Relaxed structures: AuCu4Zn4

In AuCu4Zn4, a fraction x of the Zn atoms was replaced by Mg. Every composition used one cell of 9 atoms with 4 of these sites, and the atoms and the lattice relaxed.

AuCu4Zn4 (I4/mmm), relaxed in PBEsol:
{"group": "I4/mmm", "cell": {"a": 7.911, "c": 3.72}, "sites": [["Au", "2a", 0, 0, 0], ["Cu", "8i", 0, 0.3414, 0], ["Zn", "8h", 0.1721, 0.1721, 0.5]]}

AuCu4Zn4 (I4/mmm), relaxed in HSE06:
{"group": "I4/mmm", "cell": {"a": 8.043, "c": 3.801}, "sites": [["Au", "2a", 0, 0, 0], ["Cu", "8i", 0, 0.3409, 0], ["Zn", "8h", 0.1711, 0.1711, 0.5]]}

AuCu4MgZn3 (Fmm2), relaxed in PBEsol:
{"group": "Fmm2", "cell": {"a": 3.777, "b": 11.205, "c": 11.392}, "sites": [["Au", "4a", 0, 0, 0.9976], ["Cu", "8c", 0, 0.1726, 0.8314], ["Cu", "8c", 0, 0.1746, 0.1714], ["Mg", "4a", 0, 0, 0.6686], ["Zn", "4a", 0, 0, 0.332], ["Zn", "8c", 0, 0.1737, 0.4981]]}

AuCu4MgZn3 (Fmm2), relaxed in HSE06:
{"group": "Fmm2", "cell": {"a": 3.844, "b": 11.454, "c": 11.544}, "sites": [["Au", "4a", 0, 0, 0.998], ["Cu", "8c", 0, 0.1721, 0.8313], ["Cu", "8c", 0, 0.1739, 0.1709], ["Mg", "4a", 0, 0, 0.6681], ["Zn", "4a", 0, 0, 0.3334], ["Zn", "8c", 0, 0.1727, 0.498]]}

AuCu4Mg2Zn2 (Imm2), relaxed in PBEsol:
{"group": "Imm2", "cell": {"a": 3.815, "b": 8.116, "c": 8.077}, "sites": [["Au", "2a", 0, 0, 0.9949], ["Cu", "2a", 0, 0, 0.3505], ["Cu", "2a", 0, 0, 0.6589], ["Cu", "4d", 0, 0.3467, 0.0015], ["Mg", "4d", 0, 0.3264, 0.6683], ["Zn", "4d", 0, 0.3344, 0.3281]]}

AuCu4Mg2Zn2 (Imm2), relaxed in HSE06:
{"group": "Imm2", "cell": {"a": 3.772, "b": 8.378, "c": 8.335}, "sites": [["Au", "2a", 0, 0, 0.9956], ["Cu", "2a", 0, 0, 0.3492], ["Cu", "2a", 0, 0, 0.6598], ["Cu", "4d", 0, 0.3456, 0.0002], ["Mg", "4d", 0, 0.3277, 0.6675], ["Zn", "4d", 0, 0.3355, 0.33]]}

AuCu4Mg3Zn (Fmm2), relaxed in PBEsol:
{"group": "Fmm2", "cell": {"a": 3.757, "b": 11.943, "c": 11.64}, "sites": [["Au", "4a", 0, 0, 0.0038], ["Cu", "8c", 0, 0.1723, 0.1747], ["Cu", "8c", 0, 0.1738, 0.8222], ["Mg", "4a", 0, 0, 0.3265], ["Mg", "8c", 0, 0.1645, 0.503], ["Zn", "4a", 0, 0, 0.6696]]}

AuCu4Mg3Zn (Fmm2), relaxed in HSE06:
{"group": "Fmm2", "cell": {"a": 3.799, "b": 12.151, "c": 11.865}, "sites": [["Au", "4a", 0, 0, 0.0028], ["Cu", "8c", 0, 0.1717, 0.1741], ["Cu", "8c", 0, 0.1734, 0.8236], ["Mg", "4a", 0, 0, 0.3273], ["Mg", "8c", 0, 0.1638, 0.503], ["Zn", "4a", 0, 0, 0.6684]]}

AuCu4Mg4 (I4/mmm), relaxed in PBEsol:
{"group": "I4/mmm", "cell": {"a": 8.531, "c": 3.749}, "sites": [["Au", "2a", 0, 0, 0], ["Cu", "8i", 0, 0.3526, 0], ["Mg", "8h", 0.1664, 0.1664, 0.5]]}

AuCu4Mg4 (I4/mmm), relaxed in HSE06:
{"group": "I4/mmm", "cell": {"a": 8.689, "c": 3.779}, "sites": [["Au", "2a", 0, 0, 0], ["Cu", "8i", 0, 0.3508, 0], ["Mg", "8h", 0.1655, 0.1655, 0.5]]}
